Relaxed structures: Ta2WVS8

One point defect at a time was put into Ta2WVS8: S vacancy (site 1 of 8); S vacancy (site 5 of 8). The perfect cell has 36 atoms. Its lattice was held, and the atoms relaxed.

A neutral S vacancy (site 1 of 8) in Ta2WVS8 (P3m1), 36-atom cell, spin-polarized, relaxed in rVV10:
{"group": "P31m", "cell": {"a": 5.703, "c": 24.588}, "sites": [["S", "1a", 0, 0, 0.0652], ["S", "1a", 0, 0, 0.1852], ["S", "1a", 0, 0, 0.5806], ["S", "2b", "1/3", "2/3", 0.0652], ["S", "2b", "1/3", "2/3", 0.1852], ["S", "2b", "1/3", "2/3", 0.5552], ["S", "2b", "1/3", "2/3", 0.6911], ["S", "3c", 0, 0.3328, 0.4353], ["S", "3c", 0, 0.333, 0.8121], ["S", "3c", 0, 0.3335, 0.9421], ["S", "3c", 0, 0.3335, 0.3086], ["Ta", "1a", 0, 0, 0.8773], ["Ta", "2b", "1/3", "2/3", 0.8773], ["Ta", "3c", 0, 0.373, 0.6229], ["V", "3c", 0, 0.3333, 0.1252], ["W", "1a", 0, 0, 0.3719], ["W", "2b", "1/3", "2/3", 0.372]]}

A neutral S vacancy (site 5 of 8) in Ta2WVS8 (P3m1), 36-atom cell, spin-polarized, relaxed in rVV10:
{"group": "P31m", "cell": {"a": 5.703, "c": 24.588}, "sites": [["S", "1a", 0, 0, 0.125], ["S", "1a", 0, 0, 0.5577], ["S", "1a", 0, 0, 0.6876], ["S", "2b", "1/3", "2/3", 0.0596], ["S", "2b", "1/3", "2/3", 0.1874], ["S", "2b", "1/3", "2/3", 0.5577], ["S", "2b", "1/3", "2/3", 0.6876], ["S", "3c", 0, 0.3326, 0.3079], ["S", "3c", 0, 0.3328, 0.9406], ["S", "3c", 0, 0.3335, 0.8107], ["S", "3c", 0, 0.3336, 0.4345], ["Ta", "1a", 0, 0, 0.8755], ["Ta", "2b", "1/3", "2/3", 0.8756], ["Ta", "3c", 0, 0.3333, 0.6227], ["V", "3c", 0, 0.4023, 0.1233], ["W", "1a", 0, 0, 0.3713], ["W", "2b", "1/3", "2/3", 0.3711]]}
